Relaxed structures: Zr4ZnGa

One point defect at a time was put into Zr4ZnGa: Zr-on-Zn antisite; Zr vacancy; Zn-on-Zr antisite. The perfect cell has 24 atoms. Its lattice was held, and the atoms relaxed.

A neutral Zr-on-Zn antisite in Zr4ZnGa (P4/mcc), 24-atom cell, relaxed in r2SCAN:
{"group": "I422", "cell": {"a": 9.649, "c": 10.426}, "sites": [["Ga", "4c", 0, 0.5, 0], ["Ga", "4d", 0, 0.5, 0.25], ["Zn", "2a", 0, 0, 0], ["Zn", "4e", 0, 0, 0.2417], ["Zr", "2b", 0, 0, 0.5], ["Zr", "16k", 0.0943, 0.2502, 0.1254], ["Zr", "16k", 0.099, 0.2557, 0.628]]}

A neutral Zr-on-Zn antisite in Zr4ZnGa (P4/mcc), 24-atom cell, relaxed in PBEsol:
{"group": "I422", "cell": {"a": 9.575, "c": 10.22}, "sites": [["Ga", "4c", 0, 0.5, 0], ["Ga", "4d", 0, 0.5, 0.25], ["Zn", "2a", 0, 0, 0], ["Zn", "4e", 0, 0, 0.2408], ["Zr", "2b", 0, 0, 0.5], ["Zr", "16k", 0.0944, 0.2504, 0.1248], ["Zr", "16k", 0.0985, 0.2545, 0.6284]]}

A neutral Zr vacancy in Zr4ZnGa (P4/mcc), 24-atom cell, relaxed in r2SCAN:
23
Lattice="6.8229 0 5.2128 0 6.8229 5.2128 0 -6.8229 5.2128" pbc="T T T"
Zr 2.369 -0.968 5.213
Zr 4.37 1.038 5.213
Zr 1.168 2.293 5.213
Ga 3.204 -3.366 6.495
Zn 6.797 0.198 6.458
Ga 3.558 3.44 6.497
Zr 1.052 4.533 7.562
Zr 2.295 -5.711 7.802
Zr 4.46 -1.044 7.805
Zr 2.295 1.112 7.837
Zr 4.46 5.779 7.833
Zr 1.052 -2.29 8.076
Zr 5.709 2.369 8.086
Ga 3.558 -3.383 9.142
Ga 3.204 3.457 9.143
Zn 6.781 -0.134 9.16
Zr 6.434 -3.099 10.426
Zr 2.425 -1.014 10.426
Zr 4.401 1.04 10.426
Zr 5.599 4.592 10.426
Zn 6.781 -0.134 11.692
Zr 5.709 2.369 12.765
Zn 6.797 0.198 14.393

A neutral Zr vacancy in Zr4ZnGa (P4/mcc), 24-atom cell, relaxed in PBEsol:
23
Lattice="6.7703 0 5.1102 0 6.7703 5.1102 0 -6.7703 5.1102" pbc="T T T"
Zr 2.279 1.101 2.584
Zr 2.323 -0.964 5.11
Zr 4.357 1.049 5.11
Zr 1.166 2.267 5.11
Zn 6.751 0.219 6.349
Ga 3.138 -3.351 6.371
Ga 3.55 3.438 6.371
Zr 1.028 4.501 7.396
Zr 4.405 -1.015 7.63
Zr 2.279 1.101 7.636
Zr 4.405 5.755 7.701
Zr 1.028 -2.269 7.934
Zr 5.659 2.357 7.935
Ga 3.55 -3.332 8.959
Zn 6.702 -0.136 8.979
Ga 3.138 3.419 8.96
Zr 6.656 -3.29 10.22
Zr 2.366 -0.978 10.22
Zr 4.334 1.058 10.22
Zr 5.523 4.586 10.22
Zn 6.702 -0.136 11.462
Zr 5.659 2.357 12.506
Zn 6.751 0.219 14.092

A neutral Zn-on-Zr antisite in Zr4ZnGa (P4/mcc), 24-atom cell, relaxed in r2SCAN:
24
Lattice="6.8229 0 5.2128 0 6.8229 5.2128 0 -6.8229 5.2128" pbc="T T T"
Zn 0.023 0.044 1.277
Zr 2.35 1.057 2.642
Zn 1.096 -4.491 5.213
Zr 2.366 -1.069 5.213
Zr 4.44 1.057 5.213
Zr 1.048 2.378 5.213
Ga 3.401 -3.425 6.517
Ga 3.432 3.416 6.521
Zr 4.428 -1.009 7.799
Zr 2.35 1.057 7.784
Zr 1.067 4.46 7.781
Zr 4.428 5.814 7.84
Zr 1.067 -2.363 7.857
Zr 5.771 2.352 7.868
Ga 3.432 -3.406 9.118
Zn 0.023 0.044 9.149
Zn 6.81 -0.03 9.122
Ga 3.401 3.398 9.122
Zr 5.78 -2.4 10.426
Zr 2.381 -1.066 10.426
Zr 4.451 1.039 10.426
Zr 5.746 4.467 10.426
Zn 6.81 -0.03 11.73
Zr 5.771 2.352 12.984

A neutral Zn-on-Zr antisite in Zr4ZnGa (P4/mcc), 24-atom cell, relaxed in PBEsol:
24
Lattice="6.7703 0 5.1102 0 6.7703 5.1102 0 -6.7703 5.1102" pbc="T T T"
Zn 0.026 0.046 1.258
Zr 2.336 1.043 2.602
Zn 1.094 -4.477 5.11
Zr 2.343 -1.052 5.11
Zr 4.405 1.046 5.11
Zr 1.036 2.358 5.11
Ga 3.366 -3.404 6.39
Ga 3.402 3.396 6.39
Zr 4.401 -1.002 7.644
Zr 2.336 1.043 7.619
Zr 1.048 4.424 7.635
Zr 1.048 -2.346 7.696
Zr 5.732 2.341 7.7
Zr 4.401 5.768 7.686
Ga 3.402 -3.374 8.941
Zn 6.754 -0.024 8.944
Ga 3.366 3.366 8.941
Zn 0.026 0.046 8.963
Zr 5.756 -2.4 10.22
Zr 2.36 -1.048 10.22
Zr 4.419 1.035 10.22
Zr 5.699 4.438 10.22
Zn 6.754 -0.024 11.497
Zr 5.732 2.341 12.741
